Computed properties of ScAl3C3 (P-6m2)

ScAl3C3 was derived from ScIn3C3 (P-6m2; itself a randomly generated crystal) by replacing In by Al.

We optimised the atoms and lattice with plane-wave r2SCAN, keeping the symmetry. For comparison we relaxed it with PBEsol and the machine-learned potential PET-OMat-S.

Computing times, on virtual CPUs of a shared Intel Xeon (Granite Rapids) server
Method | k-points | One run
r2SCAN | 14×14×5 | 61 s on 1 CPU
PBEsol | 14×14×5 | 37 s on 1 CPU
r2SCAN (second run) | 14×14×5 | 28 s on 1 CPU
PET-OMat-S | n/a | under 1 s on 1 CPU
One run is the wall time to compute the 7-atom cell from scratch, at fixed geometry with those k-points, plus any analysis of its bands, orbitals and charges, which differs between methods.

A machine-learned potential finds that this structure, once disturbed, distorts and gains at least 449 meV per atom. The formation energy's elemental references include diamond-cubic C. The density of states is a broadened average over interpolated bands, and can be 20% or more from the value at the Fermi level itself.

The crystal is hexagonal (P-6m2). Its primitive cell in extended XYZ format, in Å:
7
Lattice="3.4247 0 0 -1.7124 2.9659 0 0 0 9.2616" pbc="T T T"
C 0 1.977 0
C 1.712 0.989 2.539
C 1.712 0.989 6.722
Sc 1.712 0.989 4.631
Al 0 0 0
Al 0 1.977 2.156
Al 0 1.977 7.106

At 0 K, r2SCAN finds no imaginary vibration at the zone centre, though PET-OMat-S finds it unstable against strain. In r2SCAN it is unstable against its elements.

Property | Method and value
Formation energy (eV/atom) | r2SCAN gives 0.153, PBEsol gives 0.270, PET-OMat-S gives 0.203
Volume per atom (Å³) | r2SCAN gives 13.44, PBEsol gives 13.33, PET-OMat-S gives 13.63
Bulk modulus (GPa) | PBEsol gives 130
Density of states at E_F (states/eV per atom) | r2SCAN gives 0.49, PBEsol gives 0.51
Shear modulus (GPa) | PBEsol gives 22
Highest phonon at Γ (cm⁻¹) | r2SCAN gives 727, PBEsol gives 715, PET-OMat-S gives 705

It has no band gap in r2SCAN, and the states at the Fermi level are mainly C p and Sc d.

A sample of this composition has been made, with a cell that fits P63mc (quoted by Kubus et al., 2014).